Relaxed structures: Pb2Sn4S3Se3

One point defect at a time was put into Pb2Sn4S3Se3: Sn vacancy (site 1 of 4); Sn vacancy (site 4 of 4); S-on-Sn antisite (site 4 of 4). The perfect cell has 24 atoms. Its lattice was held, and the atoms relaxed.

A neutral Sn vacancy (site 1 of 4) in Pb2Sn4S3Se3 (Pm), 24-atom cell, relaxed in PBE (VASP):
23
Lattice="0 -8.4923 0 7.3611 -4.2462 0.0055 0.0081 4.2462 10.5121" pbc="T T T"
Pb 7.295 -8.466 0.144
Pb 7.295 -4.273 0.144
Pb 3.68 -2.123 0.124
S 4.993 -8.708 1.748
S 4.993 -4.03 1.748
S 1.381 -2.123 1.851
S 1.13 -6.369 1.957
Sn 6.089 -10.615 3.36
Sn 2.334 -4.216 3.483
Sn 2.334 -0.03 3.483
Se 0.09 -4.278 5.222
Se 3.702 -2.123 5.229
Se 0.09 0.031 5.222
Se 3.654 -6.369 5.334
Sn 1.216 -6.369 6.82
Sn 4.779 -4.271 7.018
Sn 1.271 -2.123 7.005
Sn 4.779 0.025 7.018
S 2.564 -4.058 8.626
S 2.564 -0.188 8.626
Se 6.268 -6.369 8.698
Se 6.094 -2.123 8.872
Pb 3.631 -2.123 10.443

A neutral Sn vacancy (site 4 of 4) in Pb2Sn4S3Se3 (Pm), 24-atom cell, relaxed in PBE (VASP):
23
Lattice="0 -8.4923 0 7.3611 -4.2462 0.0055 0.0081 4.2462 10.5121" pbc="T T T"
Pb 7.338 -8.458 0.083
Pb 7.338 -4.281 0.083
Pb 3.685 -2.123 0.109
S 5.022 -8.693 1.714
S 5.022 -4.046 1.714
S 1.305 -2.123 1.745
S 1.09 -6.369 1.944
Sn 6.144 -10.615 3.427
Sn 2.333 -4.287 3.55
Sn 2.333 0.04 3.55
Sn 6.139 -6.369 3.604
Se 0.009 -4.197 5.144
Se 0.009 -0.05 5.144
Se 3.697 -6.369 5.229
Se 3.664 -2.123 5.22
Sn 4.772 -4.231 7.07
Sn 1.333 -2.123 7.089
Sn 4.772 -0.015 7.07
Se 6.207 -6.369 8.646
S 2.563 -4.046 8.634
S 2.563 -0.201 8.634
Se 6.084 -2.123 8.767
Pb 3.676 -2.123 10.42

A neutral S-on-Sn antisite (site 4 of 4) in Pb2Sn4S3Se3 (Pm), 24-atom cell, relaxed in PBE (VASP):
24
Lattice="0 -8.4923 0 7.3611 -4.2462 0.0055 0.0081 4.2462 10.5121" pbc="T T T"
Pb 7.31 -8.53 0.093
Pb 3.72 -6.369 0.059
Pb 7.31 -4.208 0.093
Pb 3.7 -2.123 0.051
S 4.972 -8.619 1.677
S 4.972 -4.119 1.677
S 1.187 -6.369 1.824
S 1.082 -2.123 1.965
Sn 6.134 -10.615 3.386
Sn 2.347 -4.225 3.53
Sn 2.347 -0.021 3.53
Sn 6.359 -6.369 3.574
Se 7.348 -8.433 5.075
Se 7.348 -4.305 5.075
Se 3.625 -2.123 5.23
Se 3.422 -6.369 5.352
S 1.558 -6.369 6.486
Sn 4.767 -4.143 7.21
Sn 1.395 -2.123 7.163
Sn 4.767 -0.103 7.21
S 2.603 -4.043 8.736
Se 6.173 -2.123 8.689
S 2.603 -0.203 8.736
Se 6.084 -6.369 8.778
